Relaxed structures: TiWAgCu2

Films of TiWAgCu2 with (110) faces were cut to different thicknesses. Each has the bulk's composition, and bare surfaces. The in-plane lattice was held at the bulk's, and all atoms relaxed.

TiWAgCu2 (I4mm), relaxed in PBEsol (Quantum ESPRESSO):
{"group": "I4mm", "cell": {"a": 2.71, "c": 19.223}, "sites": [["Ag", "2a", 0, 0, 0.2053], ["Cu", "2a", 0, 0, 0.8048], ["Cu", "2a", 0, 0, 0.997], ["Ti", "2a", 0, 0, 0.4004], ["W", "2a", 0, 0, 0.5925]]}

The (110) surface of TiWAgCu2 (I4mm), 3.8 Å film, relaxed in r2SCAN (VASP):
10
Lattice="9.9015 -0.0013 0 -0.7521 3.7864 0 0 0 14.9156" pbc="T T F"
Ti 1.931 0.384 6.447
Ag 5.54 1.1 6.372
Cu 3.325 2.628 6.644
Cu -0.217 1.925 6.685
W 7.344 3.427 6.673
Cu 0.159 0.032 8.231
W 7.72 1.533 8.243
Cu 3.701 0.735 8.272
Ti 1.555 2.277 8.469
Ag 5.164 2.994 8.544

The (110) surface of TiWAgCu2 (I4mm), 3.8 Å film, relaxed in PBEsol (Quantum ESPRESSO):
10
Lattice="9.8038 -0.007 0 -0.7468 3.76 0 0 0 14.9156" pbc="T T F"
Ag 5.494 1.091 6.379
Ti 1.919 0.381 6.459
Cu 3.298 2.609 6.641
Cu -0.226 1.909 6.688
W 7.256 3.395 6.667
Cu 0.148 0.029 8.228
W 7.629 1.515 8.248
Cu 3.671 0.729 8.275
Ti 1.546 2.261 8.457
Ag 5.12 2.971 8.537

The (110) surface of TiWAgCu2 (I4mm), 5.7 Å film, relaxed in r2SCAN (VASP):
15
Lattice="9.9015 -0.0013 0 -0.7521 3.7864 0 0 0 16.8313" pbc="T T F"
Ti 1.898 0.377 6.38
Ag 5.581 1.109 6.359
Cu -0.294 1.91 6.603
Cu 3.298 2.623 6.565
W 7.403 3.438 6.803
Cu 0.24 0.048 8.416
Cu 3.689 0.733 8.416
W 7.768 1.543 8.416
Ti 1.544 2.275 8.416
Ag 5.13 2.987 8.416
W 7.403 3.438 10.028
Cu -0.294 1.91 10.228
Cu 3.298 2.623 10.266
Ti 1.898 0.377 10.452
Ag 5.581 1.109 10.472

The (110) surface of TiWAgCu2 (I4mm), 5.7 Å film, relaxed in PBEsol (Quantum ESPRESSO):
15
Lattice="9.8038 -0.007 0 -0.7468 3.76 0 0 0 16.8313" pbc="T T F"
Ag 5.537 1.1 6.356
Ti 1.93 0.383 6.461
Cu -0.321 1.89 6.621
Cu 3.288 2.607 6.574
W 7.313 3.407 6.775
Cu 0.196 0.039 8.416
Cu 3.68 0.731 8.416
W 7.635 1.517 8.416
Ti 1.502 2.252 8.416
Ag 5.089 2.965 8.416
W 7.313 3.407 10.057
Cu -0.321 1.89 10.211
Cu 3.288 2.607 10.257
Ti 1.93 0.383 10.37
Ag 5.537 1.1 10.475

The (110) surface of TiWAgCu2 (I4mm), 7.7 Å film, relaxed in r2SCAN (VASP):
20
Lattice="9.9015 -0.0013 0 -0.7521 3.7864 0 0 0 18.7469" pbc="T T F"
Ag 5.586 1.109 6.331
Ti 1.831 0.364 6.396
Cu 3.309 2.625 6.539
Cu -0.243 1.92 6.677
W 7.456 3.449 6.675
Cu 3.714 0.738 8.331
W 7.718 1.533 8.306
Ti 1.57 2.28 8.39
Ag 5.184 2.997 8.384
Cu 0.095 0.019 8.493
Cu -0.281 1.912 10.254
Ti 1.946 0.387 10.357
Ag 5.56 1.104 10.363
Cu 3.338 2.631 10.416
W 7.342 3.426 10.441
Cu 0.133 0.027 12.07
W 7.832 1.556 12.072
Cu 3.685 0.732 12.208
Ti 1.455 2.257 12.351
Ag 5.21 3.003 12.416

The (110) surface of TiWAgCu2 (I4mm), 7.7 Å film, relaxed in PBEsol (Quantum ESPRESSO):
20
Lattice="9.8038 -0.007 0 -0.7468 3.76 0 0 0 18.7469" pbc="T T F"
Ag 5.538 1.1 6.345
Ti 1.827 0.363 6.444
Cu 3.285 2.607 6.558
Cu -0.248 1.905 6.688
W 7.364 3.417 6.666
Cu 3.691 0.733 8.34
W 7.624 1.514 8.309
Ti 1.554 2.263 8.41
Ag 5.142 2.976 8.39
Cu 0.078 0.015 8.49
Ti 1.927 0.383 10.337
Cu -0.296 1.895 10.257
Ag 5.516 1.096 10.357
Cu 3.317 2.613 10.407
W 7.251 3.394 10.438
Cu 0.125 0.025 12.059
W 7.737 1.537 12.081
Cu 3.659 0.727 12.189
Ti 1.453 2.243 12.303
Ag 5.164 2.98 12.402
